Relaxed structures: YScGa2O6

Biaxial strain was applied to YScGa2O6 in the (001) plane. Positive strain is tensile. Indices refer to the conventional cell of the ordered crystal (P21/c). The atoms and the rest of the lattice relaxed, so that the only stress is the imposed one.

YScGa2O6 (P21/c), -1% biaxial strain in the (001) plane, relaxed in PBEsol (Quantum ESPRESSO):
{"group": "P2_1/c", "cell": {"a": 5.253, "b": 5.239, "c": 9.788, "beta": 120.97}, "sites": [["Ga", "4e", 0.2699, 0.5036, 0.7527], ["O", "4e", 0.0473, 0.6636, 0.4098], ["O", "4e", 0.2594, 0.1437, 0.4198], ["O", "4e", 0.3792, 0.6506, 0.2394], ["Sc", "2c", 0, 0, 0.5], ["Y", "2b", 0.5, 0, 0]]}

YScGa2O6 (P21/c), -2% biaxial strain in the (001) plane, relaxed in PBEsol (Quantum ESPRESSO):
{"group": "P2_1/c", "cell": {"a": 5.2, "b": 5.186, "c": 9.851, "beta": 120.3}, "sites": [["Ga", "4e", 0.2684, 0.505, 0.7521], ["O", "4e", 0.0452, 0.6627, 0.4093], ["O", "4e", 0.2586, 0.1432, 0.4178], ["O", "4e", 0.377, 0.6472, 0.2394], ["Sc", "2c", 0, 0, 0.5], ["Y", "2b", 0.5, 0, 0]]}

YScGa2O6 (P21/c), -3% biaxial strain in the (001) plane, relaxed in PBEsol (Quantum ESPRESSO):
{"group": "P2_1/c", "cell": {"a": 5.147, "b": 5.133, "c": 9.925, "beta": 119.6}, "sites": [["Ga", "4e", 0.2672, 0.5061, 0.7516], ["O", "4e", 0.0427, 0.6616, 0.4087], ["O", "4e", 0.2581, 0.1425, 0.4159], ["O", "4e", 0.3743, 0.6436, 0.2393], ["Sc", "2c", 0, 0, 0.5], ["Y", "2b", 0.5, 0, 0]]}

YScGa2O6 (P21/c), -3% biaxial strain in the (001) plane, other dimensions held, relaxed in PBEsol (Quantum ESPRESSO):
{"group": "P2_1/c", "cell": {"a": 5.147, "b": 5.133, "c": 9.65, "beta": 120.86}, "sites": [["Ga", "4e", 0.2674, 0.5138, 0.7525], ["O", "4e", 0.0467, 0.6619, 0.4096], ["O", "4e", 0.2591, 0.1425, 0.4189], ["O", "4e", 0.377, 0.6395, 0.239], ["Sc", "2c", 0, 0, 0.5], ["Y", "2b", 0.5, 0, 0]]}
